Crystal record: GeSi11 (P3m1)

This crystal was modelled from SnSi11 (P3m1; itself made from Si by substitution) by replacing Sn by Ge.

How was it computed?
Structure relaxed by PBEsol in our DFT code. Also run on that structure: the hybrid HSE06 (VASP). Relaxed separately: r2SCAN+SOC (our DFT code).

Computing times, on virtual CPUs of a shared Intel Xeon (Granite Rapids) server
Method | k-points | One run
PBEsol (our DFT code) | 9×9×2 | 73 s on 1 CPU
r2SCAN+SOC (our DFT code) | 9×9×2 | 2.2 min on 4 CPUs
HSE06 (VASP) | 5×5×1 | not given
One run is the wall time to compute the 12-atom cell from scratch, at fixed geometry with those k-points, plus any analysis of its bands, orbitals and charges, which differs between methods.

The HSE06 k-mesh misses a band edge, which was reached by a step of 0.16 eV along the PBEsol bands.

What does the calculation predict?
Method | Band gap (eV) | Formation energy (eV/atom) | Volume per atom (Å³) | Bulk modulus (GPa)
PBEsol | 0.42 | 0.004 | 20.24 | 92
HSE06 | 1.12 | n/a | n/a | n/a
r2SCAN+SOC | 0.70 | 0.004 | 20.35 | n/a

In PBEsol the gap is indirect; the valence edge is mainly Si p; the conduction edge is mainly Si p and Si s. The tight-binding model GFN1-xTB disagrees on the volume per atom, giving 22.15 Å³.

What has been measured?
The measured highest zone-centre phonon is 517 cm⁻¹ (Kalem, 2021; on samples of about this composition whose sites are disordered), while PBEsol gives 504 cm⁻¹.

What is known of its stability?
At 0 K, PBEsol finds no imaginary vibration at the zone centre.

Where are the atoms?
The crystal is trigonal (P3m1). Its primitive cell in extended XYZ format, in Å:
12
Lattice="3.8548 0 0 -1.9274 3.3383 0 0 0 18.8781" pbc="T T T"
Si 1.927 1.113 1.532
Si 0 2.226 5.534
Si 0 0 4.759
Si 1.927 1.113 8.667
Si 0 2.226 7.888
Si 0 0 11.799
Si 1.927 1.113 11.02
Si 0 2.226 14.931
Si 0 0 14.152
Si 1.927 1.113 18.063
Si 0 2.226 17.285
Ge 0 0 2.359